Relaxed structures: MgSiO3

Films of MgSiO3 with (001) faces were cut to different thicknesses. Each has the bulk's composition, and bare surfaces. The in-plane lattice was held at the bulk's, and all atoms relaxed.

The (001) surface of MgSiO3 (Pnma), 4.7 Å film, relaxed in LDA (VASP):
20
Lattice="4.9089 0 0 0 6.8629 0 0 0 17.2281" pbc="T T F"
O 1.036 3.659 6.597
O 1.036 6.636 6.597
Mg 0.223 1.716 6.919
O 2.25 1.716 7.171
Mg 4.83 5.147 7.271
Si 2.264 0.049 7.658
Si 2.264 3.382 7.658
O 2.709 5.147 7.849
O 3.966 0.277 8.035
O 3.966 3.155 8.035
O 1.511 0.277 9.193
O 1.511 3.155 9.193
O 0.254 5.147 9.379
Si 4.719 0.049 9.57
Si 4.719 3.382 9.57
Mg 2.376 5.147 9.957
O 4.704 1.716 10.057
Mg 2.678 1.716 10.31
O 3.491 3.659 10.631
O 3.491 6.636 10.631

The (001) surface of MgSiO3 (Pnma), 7.1 Å film, relaxed in LDA (VASP):
30
Lattice="4.9089 0 0 0 6.8629 0 0 0 19.6018" pbc="T T F"
O 0.965 3.521 6.587
O 0.965 6.773 6.587
O 2.686 1.716 6.827
Mg 4.832 1.716 7.029
Mg 4.878 5.147 7.256
Si 2.32 0.124 7.509
Si 2.32 3.307 7.509
O 2.758 5.147 7.592
O 3.929 0.315 8.301
O 3.929 3.117 8.301
O 1.52 0.376 8.988
O 1.52 3.056 8.988
O 0.247 5.147 9.29
Mg 2.235 5.147 9.677
Si 0 0 9.801
Si 0 3.431 9.801
Mg 2.674 1.716 9.925
O 4.662 1.716 10.312
O 3.389 3.807 10.613
O 3.389 6.487 10.613
O 0.98 3.746 11.301
O 0.98 6.548 11.301
O 2.151 1.716 12.009
Si 2.588 3.556 12.093
Si 2.588 6.739 12.093
Mg 0.031 1.716 12.346
Mg 0.077 5.147 12.573
O 2.223 5.147 12.775
O 3.944 0.089 13.015
O 3.944 3.342 13.015

The (001) surface of MgSiO3 (Pnma), 9.5 Å film, relaxed in LDA (VASP):
40
Lattice="4.9089 0 0 0 6.8629 0 0 0 21.9756" pbc="T T F"
O 0.93 3.52 6.579
O 0.93 6.774 6.579
O 2.658 1.716 6.83
Mg 4.808 1.716 7.012
Mg 4.852 5.147 7.235
Si 2.292 0.1 7.499
Si 2.292 3.332 7.499
O 2.757 5.147 7.544
O 3.901 0.328 8.312
O 3.901 3.103 8.312
O 1.522 0.344 8.983
O 1.522 3.088 8.983
O 0.215 5.147 9.26
Mg 2.754 1.716 9.794
Si 4.889 3.437 9.774
Mg 2.205 5.147 9.826
Si 4.889 6.857 9.774
O 4.72 1.716 10.263
O 3.435 3.811 10.708
O 3.435 6.483 10.708
O 0.981 3.811 11.267
O 0.981 6.483 11.267
O 2.265 1.716 11.713
Mg 4.66 5.147 12.149
Mg 0.3 1.716 12.182
Si 2.435 3.437 12.201
Si 2.435 6.857 12.201
O 2.67 5.147 12.715
O 3.976 0.344 12.993
O 3.976 3.088 12.993
O 1.446 0.328 13.664
O 1.446 3.103 13.664
O 0.303 5.147 14.432
Si 4.747 0.1 14.477
Si 4.747 3.332 14.477
Mg 2.398 5.147 14.74
Mg 2.353 1.716 14.963
O 0.204 1.716 15.146
O 3.384 3.52 15.397
O 3.384 6.774 15.397
